Relaxed structures: Cu3TaS4

In Cu3TaS4, a fraction x of the S atoms was replaced by Se. Every composition used one cell of 8 atoms with 4 of these sites, and the atoms and the lattice relaxed.

Cu3TaSeS3 (R3m), relaxed in PBEsol (GPAW):
{"group": "R3m", "cell": {"a": 7.832, "c": 9.326}, "sites": [["Cu", "9b", 0.0052, 0.5026, 0.4971], ["S", "9b", 0.1735, 0.347, 0.582], ["Se", "3a", 0, 0, 0.262], ["Ta", "3a", 0, 0, 0.0007]]}

Cu3TaSe2S2 (Cmm2), relaxed in PBEsol (GPAW):
{"group": "Cmm2", "cell": {"a": 7.688, "b": 7.951, "c": 5.523}, "sites": [["Cu", "2a", 0, 0, 0.495], ["Cu", "4c", 0.25, 0.25, 0.0112], ["S", "4e", 0, 0.2355, 0.2441], ["Se", "4d", 0.2387, 0.5, 0.7479], ["Ta", "2a", 0, 0, 0.9986]]}

Cu3TaSe4 (P-43m), relaxed in PBEsol (GPAW):
{"group": "P-43m", "cell": {"a": 5.609}, "sites": [["Cu", "3d", 0, 0, 0.5], ["Se", "4e", 0.2518, 0.2518, 0.2518], ["Ta", "1a", 0, 0, 0]]}
